Relaxed structures: Cs2Ni2Cl3I3

In Cs2Ni2Cl3I3, the spins of the Ni atoms were started parallel, alternating in sign from one plane of Ni to the next, or absent. Indices refer to the conventional cell of the ordered crystal (Cm). The atoms, the lattice and the sizes of the moments relaxed in each state.

Cs2Ni2Cl3I3 (Cm), spins ferromagnetic, relaxed in PBE (VASP):
{"group": "Cm", "cell": {"a": 13.658, "b": 8.023, "c": 6.412, "beta": 94.57}, "sites": [["Cl", "2a", 0.3567, 0.5, 0.6968], ["Cl", "4b", 0.4227, 0.299, 0.2065], ["Cs", "2a", 0.185, 0.5, 0.2446], ["Cs", "2a", 0.333, 0, 0.7833], ["I", "2a", 0.1578, 0, 0.249], ["I", "4b", 0.0711, 0.2395, 0.7321], ["Ni", "2a", 0.4899, 0.5, 0.464], ["Ni", "2a", 0.4901, 0.5, 0.975]]}

Cs2Ni2Cl3I3 (Cm), spins alternating (001) planes, relaxed in PBE (VASP):
{"group": "Cm", "cell": {"a": 13.653, "b": 7.993, "c": 6.39, "beta": 94.4}, "sites": [["Cl", "2a", 0.1439, 0, 0.3021], ["Cl", "4b", 0.0772, 0.202, 0.7927], ["Cs", "2a", 0.1676, 0.5, 0.2184], ["Cs", "2a", 0.315, 0, 0.7561], ["I", "2a", 0.3419, 0.5, 0.7516], ["I", "4b", 0.4292, 0.2591, 0.2681], ["Ni", "2a", 0.0095, 0, 0.0252], ["Ni", "2a", 0.0096, 0, 0.5349]]}

Cs2Ni2Cl3I3 (Cm), no spin, relaxed in PBE (VASP):
{"group": "Cm", "cell": {"a": 13.695, "b": 7.752, "c": 6.257, "beta": 90.7}, "sites": [["Cl", "2a", 0.1484, 0, 0.2825], ["Cl", "4b", 0.0752, 0.209, 0.7774], ["Cs", "2a", 0.171, 0.5, 0.2582], ["Cs", "2a", 0.3061, 0, 0.768], ["I", "2a", 0.3414, 0.5, 0.7638], ["I", "4b", 0.4328, 0.2553, 0.2692], ["Ni", "2a", 0.0085, 0, 0.0159], ["Ni", "2a", 0.0087, 0, 0.5283]]}
